Relaxed structures: La2Zn4GaAl3

In La2Zn4GaAl3, one La atom in 6 was replaced by Y or Hf. All runs used one cell of 30 atoms, in which the atoms and the lattice relaxed.

La2Zn4GaAl3 (C222), relaxed in r2SCAN:
{"group": "C222", "cell": {"a": 6.085, "b": 6.12, "c": 10.643}, "sites": [["Al", "2d", 0, 0, 0.5], ["Al", "4k", 0.25, 0.25, 0.1296], ["Ga", "2c", 0, 0.5, 0.5], ["La", "4k", 0.25, 0.25, 0.7513], ["Zn", "2a", 0, 0, 0], ["Zn", "2b", 0, 0.5, 0], ["Zn", "4k", 0.25, 0.25, 0.3653]]}

La2Zn4GaAl3 (C222), relaxed in PBEsol:
{"group": "C222", "cell": {"a": 6.034, "b": 6.064, "c": 10.555}, "sites": [["Al", "2d", 0, 0, 0.5], ["Al", "4k", 0.25, 0.25, 0.1304], ["Ga", "2c", 0, 0.5, 0.5], ["La", "4k", 0.25, 0.25, 0.7507], ["Zn", "2a", 0, 0, 0], ["Zn", "2b", 0, 0.5, 0], ["Zn", "4k", 0.25, 0.25, 0.3652]]}

La2Zn4GaAl3 (C222), relaxed in HSE06:
{"group": "C222", "cell": {"a": 6.107, "b": 6.139, "c": 10.741}, "sites": [["Al", "2d", 0, 0, 0.5], ["Al", "4k", 0.25, 0.25, 0.131], ["Ga", "2c", 0, 0.5, 0.5], ["La", "4k", 0.25, 0.25, 0.7507], ["Zn", "2a", 0, 0, 0], ["Zn", "2b", 0, 0.5, 0], ["Zn", "4k", 0.25, 0.25, 0.3648]]}

Y substituting for La in La2Zn4GaAl3 (C222), 1 in 6, relaxed in r2SCAN:
30
Lattice="4.3012 4.2983 0 -8.5643 4.2603 0 0 0 10.6376" pbc="T T T"
Zn -0.023 0.02 0.013
Zn -2.118 2.113 0.012
Zn 2.131 2.173 0.012
Zn -4.276 4.273 0.015
Zn 0.036 4.266 0.013
Zn -2.125 6.422 0.016
Al -6.443 4.291 1.386
Al -2.109 4.255 1.386
Al 2.157 4.292 1.418
Y 0.006 2.143 2.625
La -4.267 6.416 2.644
La 0.016 6.428 2.644
Zn -6.438 4.292 3.871
Zn -2.114 4.254 3.871
Zn 2.157 4.292 3.878
Al -0.005 0.025 5.303
Ga -2.119 2.129 5.31
Ga 2.131 2.157 5.31
Al -4.276 4.273 5.305
Al 0.018 4.261 5.303
Ga -2.125 6.422 5.301
Zn -4.267 6.42 6.749
Zn 0.016 6.425 6.749
Zn 0.006 2.143 6.765
La -6.418 4.266 7.993
La -2.133 4.279 7.993
La 2.157 4.292 7.98
Al 0.006 2.143 9.25
Al -4.273 6.42 9.268
Al 0.023 6.424 9.268

Y substituting for La in La2Zn4GaAl3 (C222), 1 in 6, relaxed in PBEsol:
30
Lattice="4.2619 4.2586 0 -8.4904 4.2252 0 0 0 10.5607" pbc="T T T"
Zn -0.023 0.016 0.011
Zn -2.104 2.094 0.009
Zn 2.115 2.153 0.009
Zn -4.24 4.236 0.015
Zn 0.034 4.231 0.011
Zn -2.109 6.366 0.017
Al -2.093 4.219 1.382
Al -6.386 4.254 1.382
Al 2.137 4.253 1.415
Y 0.006 2.124 2.617
La -4.231 6.36 2.631
La 0.014 6.371 2.631
Zn -2.098 4.218 3.841
Zn -6.381 4.255 3.841
Zn 2.137 4.253 3.851
Al -0.004 0.02 5.268
Ga -2.105 2.111 5.275
Ga 2.116 2.136 5.275
Al -4.24 4.236 5.266
Al 0.015 4.228 5.268
Ga -2.109 6.366 5.261
Zn 0.006 2.124 6.717
Zn -4.229 6.362 6.704
Zn 0.012 6.369 6.704
La -6.364 4.232 7.927
La -2.115 4.241 7.927
La 2.137 4.253 7.917
Al 0.006 2.124 9.176
Al -4.236 6.363 9.191
Al 0.018 6.368 9.191

Y substituting for La in La2Zn4GaAl3 (C222), 1 in 6, relaxed in HSE06:
30
Lattice="4.3143 4.3115 0 -8.5911 4.274 0 0 0 10.7444" pbc="T T T"
Zn -0.018 0.015 0.011
Zn -2.131 2.125 0.009
Zn 2.143 2.174 0.009
Zn -4.289 4.286 0.015
Zn 0.03 4.284 0.011
Zn -2.132 6.442 0.016
Al -6.461 4.302 1.416
Al -2.118 4.271 1.416
Al 2.163 4.305 1.438
Y 0.006 2.149 2.662
La -4.281 6.437 2.678
La 0.017 6.447 2.678
Zn -6.459 4.306 3.907
Zn -2.12 4.267 3.907
Zn 2.163 4.305 3.907
Al -0.007 0.021 5.36
Ga -2.128 2.134 5.365
Ga 2.141 2.165 5.365
Al -4.289 4.286 5.358
Al 0.02 4.278 5.36
Ga -2.132 6.442 5.354
Zn 0.006 2.149 6.839
Zn -4.28 6.439 6.823
Zn 0.016 6.446 6.823
La -6.439 4.281 8.064
La -2.14 4.292 8.064
La 2.163 4.305 8.059
Al 0.006 2.149 9.331
Al -4.284 6.438 9.342
Al 0.02 6.447 9.342

Hf substituting for La in La2Zn4GaAl3 (C222), 1 in 6, relaxed in r2SCAN:
30
Lattice="4.2611 4.2494 0 -8.4829 4.21 0 0 0 10.6598" pbc="T T T"
Zn -0.059 0.046 0.035
Zn -2.076 2.051 0.026
Zn 2.089 2.185 0.026
Zn -4.235 4.223 0.042
Zn 0.072 4.19 0.035
Zn -2.104 6.348 0.046
Al -2.05 4.163 1.41
Al -6.42 4.284 1.41
Al 2.137 4.243 1.489
Hf 0.007 2.118 2.542
La -4.217 6.336 2.639
La 0.008 6.359 2.639
Zn -2.074 4.168 3.857
Zn 2.137 4.243 3.888
Zn -6.396 4.278 3.857
Al -0.004 0.065 5.287
Ga -2.08 2.099 5.317
Ga 2.093 2.138 5.317
Al -4.235 4.223 5.299
Al 0.017 4.171 5.287
Ga -2.104 6.348 5.289
Zn 0.007 2.118 6.803
Zn 0.006 6.344 6.767
Zn -4.215 6.352 6.767
La -6.351 4.215 7.999
La -2.119 4.231 7.999
La 2.137 4.243 7.965
Al 0.007 2.118 9.263
Al 0.025 6.344 9.309
Al -4.233 6.352 9.309

Hf substituting for La in La2Zn4GaAl3 (C222), 1 in 6, relaxed in PBEsol:
30
Lattice="4.2249 4.2135 0 -8.4125 4.1762 0 0 0 10.5802" pbc="T T T"
Zn -0.058 0.04 0.03
Zn -2.064 2.034 0.02
Zn 2.077 2.167 0.02
Zn -4.2 4.189 0.041
Zn 0.07 4.162 0.03
Zn -2.088 6.295 0.046
Al -2.036 4.131 1.398
Al -6.364 4.247 1.398
Al 2.119 4.207 1.48
Hf 0.006 2.101 2.569
La -4.184 6.286 2.627
La 0.009 6.305 2.627
Zn -2.059 4.136 3.824
Zn -6.341 4.241 3.824
Zn 2.119 4.207 3.859
Ga -2.088 6.295 5.244
Al -0.002 0.053 5.253
Ga -2.071 2.083 5.281
Ga 2.084 2.118 5.281
Al 0.014 4.148 5.253
Al -4.2 4.189 5.258
Zn 0.006 2.101 6.747
Zn -4.178 6.296 6.72
Zn 0.002 6.295 6.72
La -6.3 4.184 7.937
La -2.1 4.194 7.937
La 2.119 4.207 7.908
Al 0.006 2.101 9.184
Al -4.195 6.296 9.225
Al 0.02 6.294 9.225

Hf substituting for La in La2Zn4GaAl3 (C222), 1 in 6, relaxed in HSE06:
30
Lattice="4.2694 4.2583 0 -8.4976 4.217 0 0 0 10.7881" pbc="T T T"
Zn -0.051 0.037 0.027
Zn -2.088 2.062 0.017
Zn 2.102 2.182 0.017
Zn -4.242 4.231 0.044
Zn 0.065 4.207 0.027
Zn -2.107 6.36 0.049
Al -2.052 4.17 1.446
Al -6.432 4.292 1.446
Al 2.142 4.251 1.507
Hf 0.007 2.122 2.616
La -4.225 6.349 2.677
La 0.011 6.371 2.677
Zn -2.073 4.174 3.9
Zn -6.411 4.287 3.9
Zn 2.142 4.251 3.916
Ga -2.107 6.36 5.349
Al -0.01 0.053 5.359
Ga -2.091 2.097 5.385
Ga 2.105 2.147 5.385
Al -4.242 4.231 5.36
Al 0.024 4.191 5.359
Zn 0.007 2.122 6.887
Zn -4.219 6.359 6.858
Zn 0.005 6.361 6.858
La -6.364 4.225 8.087
La -2.12 4.237 8.087
La 2.142 4.251 8.067
Al 0.007 2.122 9.355
Al -4.234 6.358 9.398
Al 0.019 6.362 9.398
